Relaxed structures: Li2O

A uniaxial stress strained Li2O along [111]. Positive strain is tensile. The atoms and the rest of the lattice relaxed, so that the only stress is the imposed one.

Li2O (Fm-3m), +1.5% uniaxial strain along [111], relaxed in PBEsol (VASP):
{"group": "R-3m", "cell": {"a": 3.233, "c": 8.062}, "sites": [["Li", "6c", 0, 0, 0.2499], ["O", "3a", 0, 0, 0]]}

Li2O (Fm-3m), +1.5% uniaxial strain along [111], relaxed in LDA (ABINIT):
{"group": "R-3m", "cell": {"a": 3.166, "c": 7.896}, "sites": [["Li", "6c", 0, 0, 0.2499], ["O", "3a", 0, 0, 0]]}

Li2O (Fm-3m), +3% uniaxial strain along [111], relaxed in PBEsol (VASP):
{"group": "R-3m", "cell": {"a": 3.223, "c": 8.181}, "sites": [["Li", "6c", 0, 0, 0.2501], ["O", "3a", 0, 0, 0]]}

Li2O (Fm-3m), +3% uniaxial strain along [111], relaxed in LDA (ABINIT):
{"group": "R-3m", "cell": {"a": 3.157, "c": 8.013}, "sites": [["Li", "6c", 0, 0, 0.25], ["O", "3a", 0, 0, 0]]}

Li2O (Fm-3m), +4.5% uniaxial strain along [111], relaxed in PBEsol (VASP):
{"group": "R-3m", "cell": {"a": 3.213, "c": 8.3}, "sites": [["Li", "6c", 0, 0, 0.2504], ["O", "3a", 0, 0, 0]]}

Li2O (Fm-3m), +4.5% uniaxial strain along [111], relaxed in LDA (ABINIT):
{"group": "R-3m", "cell": {"a": 3.148, "c": 8.13}, "sites": [["Li", "6c", 0, 0, 0.2502], ["O", "3a", 0, 0, 0]]}

Li2O (Fm-3m), +4.5% uniaxial strain along [111], other dimensions held, relaxed in PBEsol (VASP):
{"group": "R-3m", "cell": {"a": 3.242, "c": 8.3}, "sites": [["Li", "6c", 0, 0, 0.2504], ["O", "3a", 0, 0, 0]]}

Li2O (Fm-3m), +4.5% uniaxial strain along [111], other dimensions held, relaxed in LDA (ABINIT):
{"group": "R-3m", "cell": {"a": 3.176, "c": 8.13}, "sites": [["Li", "6c", 0, 0, 0.2503], ["O", "3a", 0, 0, 0]]}
